Relaxed structures: Ba2SrTi3O9

A uniaxial stress strained Ba2SrTi3O9 along [100]. Positive strain is tensile. The atoms and the rest of the lattice relaxed, so that the only stress is the imposed one.

Ba2SrTi3O9 (P4/mmm), unstable to distortion according to a learned potential, relaxed in r2SCAN (VASP):
{"group": "P4/mmm", "cell": {"a": 3.97, "c": 11.909}, "sites": [["Ba", "2h", 0.5, 0.5, 0.169], ["O", "1b", 0, 0, 0.5], ["O", "2f", 0, 0.5, 0], ["O", "2g", 0, 0, 0.1685], ["O", "4i", 0, 0.5, 0.3397], ["Sr", "1d", 0.5, 0.5, 0.5], ["Ti", "1a", 0, 0, 0], ["Ti", "2g", 0, 0, 0.3375]]}

Ba2SrTi3O9 (P4/mmm), -1.5% uniaxial strain along [100], relaxed in r2SCAN (VASP):
{"group": "Pmmm", "cell": {"a": 3.91, "b": 3.986, "c": 11.955}, "sites": [["Ba", "2t", 0.5, 0.5, 0.169], ["O", "1b", 0.5, 0, 0], ["O", "1c", 0, 0, 0.5], ["O", "1e", 0, 0.5, 0], ["O", "2q", 0, 0, 0.1685], ["O", "2r", 0, 0.5, 0.3402], ["O", "2s", 0.5, 0, 0.3394], ["Sr", "1h", 0.5, 0.5, 0.5], ["Ti", "1a", 0, 0, 0], ["Ti", "2q", 0, 0, 0.3376]]}

Ba2SrTi3O9 (P4/mmm), -1.5% uniaxial strain along [100], relaxed in PBEsol (VASP):
{"group": "Pmmm", "cell": {"a": 3.888, "b": 3.963, "c": 11.883}, "sites": [["Ba", "2t", 0.5, 0.5, 0.1688], ["O", "1b", 0.5, 0, 0], ["O", "1c", 0, 0, 0.5], ["O", "1e", 0, 0.5, 0], ["O", "2q", 0, 0, 0.1683], ["O", "2r", 0, 0.5, 0.3397], ["O", "2s", 0.5, 0, 0.3388], ["Sr", "1h", 0.5, 0.5, 0.5], ["Ti", "1a", 0, 0, 0], ["Ti", "2q", 0, 0, 0.3372]]}

Ba2SrTi3O9 (P4/mmm), -3% uniaxial strain along [100], relaxed in r2SCAN (VASP):
{"group": "Pmmm", "cell": {"a": 3.851, "b": 4.003, "c": 12.003}, "sites": [["Ba", "2t", 0.5, 0.5, 0.169], ["O", "1b", 0.5, 0, 0], ["O", "1c", 0, 0, 0.5], ["O", "1e", 0, 0.5, 0], ["O", "2q", 0, 0, 0.1686], ["O", "2r", 0, 0.5, 0.3406], ["O", "2s", 0.5, 0, 0.339], ["Sr", "1h", 0.5, 0.5, 0.5], ["Ti", "1a", 0, 0, 0], ["Ti", "2q", 0, 0, 0.3377]]}

Ba2SrTi3O9 (P4/mmm), -3% uniaxial strain along [100], relaxed in PBEsol (VASP):
{"group": "Pmmm", "cell": {"a": 3.829, "b": 3.98, "c": 11.93}, "sites": [["Ba", "2t", 0.5, 0.5, 0.1689], ["O", "1b", 0.5, 0, 0], ["O", "1c", 0, 0, 0.5], ["O", "1e", 0, 0.5, 0], ["O", "2q", 0, 0, 0.1684], ["O", "2r", 0, 0.5, 0.3401], ["O", "2s", 0.5, 0, 0.3384], ["Sr", "1h", 0.5, 0.5, 0.5], ["Ti", "1a", 0, 0, 0], ["Ti", "2q", 0, 0, 0.3373]]}

Ba2SrTi3O9 (P4/mmm), -4.5% uniaxial strain along [100], relaxed in r2SCAN (VASP):
{"group": "Pmmm", "cell": {"a": 3.791, "b": 4.021, "c": 12.055}, "sites": [["Ba", "2t", 0.5, 0.5, 0.1691], ["O", "1b", 0.5, 0, 0], ["O", "1c", 0, 0, 0.5], ["O", "1e", 0, 0.5, 0], ["O", "2q", 0, 0, 0.1686], ["O", "2r", 0, 0.5, 0.341], ["O", "2s", 0.5, 0, 0.3385], ["Sr", "1h", 0.5, 0.5, 0.5], ["Ti", "1a", 0, 0, 0], ["Ti", "2q", 0, 0, 0.3378]]}

Ba2SrTi3O9 (P4/mmm), -4.5% uniaxial strain along [100], relaxed in PBEsol (VASP):
{"group": "Pmmm", "cell": {"a": 3.77, "b": 3.997, "c": 11.981}, "sites": [["Ba", "2t", 0.5, 0.5, 0.1689], ["O", "1b", 0.5, 0, 0], ["O", "1c", 0, 0, 0.5], ["O", "1e", 0, 0.5, 0], ["O", "2q", 0, 0, 0.1684], ["O", "2r", 0, 0.5, 0.3406], ["O", "2s", 0.5, 0, 0.3379], ["Sr", "1h", 0.5, 0.5, 0.5], ["Ti", "1a", 0, 0, 0], ["Ti", "2q", 0, 0, 0.3374]]}

Ba2SrTi3O9 (P4/mmm), -4.5% uniaxial strain along [100], other dimensions held, relaxed in r2SCAN (VASP):
{"group": "Pmmm", "cell": {"a": 3.791, "b": 3.97, "c": 11.909}, "sites": [["Ba", "2t", 0.5, 0.5, 0.1691], ["O", "1b", 0.5, 0, 0], ["O", "1c", 0, 0, 0.5], ["O", "1e", 0, 0.5, 0], ["O", "2q", 0, 0, 0.1686], ["O", "2r", 0, 0.5, 0.3408], ["O", "2s", 0.5, 0, 0.3389], ["Sr", "1h", 0.5, 0.5, 0.5], ["Ti", "1a", 0, 0, 0], ["Ti", "2q", 0, 0, 0.3376]]}

Ba2SrTi3O9 (P4/mmm), -4.5% uniaxial strain along [100], other dimensions held, relaxed in PBEsol (VASP):
{"group": "Pmmm", "cell": {"a": 3.77, "b": 3.947, "c": 11.838}, "sites": [["Ba", "2t", 0.5, 0.5, 0.1689], ["O", "1b", 0.5, 0, 0], ["O", "1c", 0, 0, 0.5], ["O", "1e", 0, 0.5, 0], ["O", "2q", 0, 0, 0.1684], ["O", "2r", 0, 0.5, 0.3403], ["O", "2s", 0.5, 0, 0.3383], ["Sr", "1h", 0.5, 0.5, 0.5], ["Ti", "1a", 0, 0, 0], ["Ti", "2q", 0, 0, 0.3371]]}
